Computed properties of InNaO (P4222)

This crystal was modelled from InCuO (P4222; itself made from Cu2O by substitution) by replacing Cu by Na.

The geometry is from r2SCAN (VASP, 520 eV cutoff) under symmetry constraints. Values from PBE (VASP) and the machine-learned potential MACE-MPA-0 follow a separate relaxation.

Computing times, on virtual CPUs of a shared server
Method | k-points | One run
r2SCAN (VASP) | 4×4×7 | 2.8 min on 8 CPUs
PBE (VASP) | 4×4×7 | 4.7 min on 1 CPU
MACE-MPA-0 | n/a | under 1 s on 1 CPU
One run is the wall time to compute the 12-atom cell from scratch, at fixed geometry with those k-points, plus any analysis of its bands, orbitals and charges, which differs between methods.

A machine-learned potential finds that this structure, once disturbed, distorts and gains at least 214 meV per atom. The density of states is a broadened average over interpolated bands, and can be 20% or more from the value at the Fermi level itself.

data_InNaO
_symmetry_space_group_name_H-M 'P4222'
_symmetry_Int_Tables_number 93
_cell_length_a 7.223
_cell_length_b 7.223
_cell_length_c 4.887
_cell_angle_alpha 90
_cell_angle_beta 90
_cell_angle_gamma 90
loop_
_atom_site_label
_atom_site_fract_x
_atom_site_fract_y
_atom_site_fract_z
O1 0.2481 0.2481 0.75
Na1 0 0.2702 0
In1 0.5 0.2881 0

Formation energy (eV/atom): r2SCAN gives −0.863, PBE gives −0.764, MACE-MPA-0 gives −0.821
Volume per atom (Å³): r2SCAN gives 21.25, PBE gives 22.26, MACE-MPA-0 gives 22.09
Density of states within 0.4 eV of E_F (states/eV per atom): r2SCAN gives 0.26, PBE gives 0.29

It has no band gap in r2SCAN, and the states at the Fermi level are mainly O p, In p and In s.

At 0 K, MACE-MPA-0 finds it unstable, with imaginary vibration at the zone centre (down to 237i cm⁻¹).